Relaxed structures: In2CS

The amount of As in In2CS was varied, by putting it in place of one C atom in cells of 28 and 16 atoms. In each cell the atoms and the lattice relaxed.

In2CS (R3m), relaxed in PBEsol (GPAW):
{"group": "R3m", "cell": {"a": 3.788, "c": 19.779}, "sites": [["C", "3a", 0, 0, 0.0029], ["In", "3a", 0, 0, 0.3571], ["In", "3a", 0, 0, 0.8943], ["S", "3a", 0, 0, 0.4956]]}

As substituting for C in In2CS (R3m), 14.3% As, relaxed in PBEsol (GPAW):
{"group": "R3", "cell": {"a": 10.212, "c": 19.871}, "sites": [["As", "3a", 0, 0, 0.9891], ["C", "9b", 0.0384, 0.8076, 0.6649], ["C", "9b", 0.1436, 0.4391, 0.9972], ["In", "3a", 0, 0, 0.1175], ["In", "3a", 0, 0, 0.644], ["In", "9b", 0.0383, 0.8039, 0.3094], ["In", "9b", 0.0461, 0.8086, 0.7735], ["In", "9b", 0.1104, 0.3863, 0.6396], ["In", "9b", 0.1434, 0.432, 0.1057], ["S", "3a", 0, 0, 0.5043], ["S", "9b", 0.0503, 0.8058, 0.1715], ["S", "9b", 0.14, 0.4268, 0.5032]]}

As substituting for C in In2CS (R3m), 25% As, relaxed in PBEsol (GPAW):
{"group": "R3m", "cell": {"a": 7.852, "c": 19.924}, "sites": [["As", "3a", 0, 0, 0.9913], ["C", "9b", 0.1689, 0.3379, 0.3311], ["In", "3a", 0, 0, 0.1191], ["In", "3a", 0, 0, 0.6413], ["In", "9b", 0.1674, 0.3348, 0.4401], ["In", "9b", 0.1882, 0.3764, 0.973], ["S", "3a", 0, 0, 0.5016], ["S", "9b", 0.0041, 0.5021, 0.5047]]}
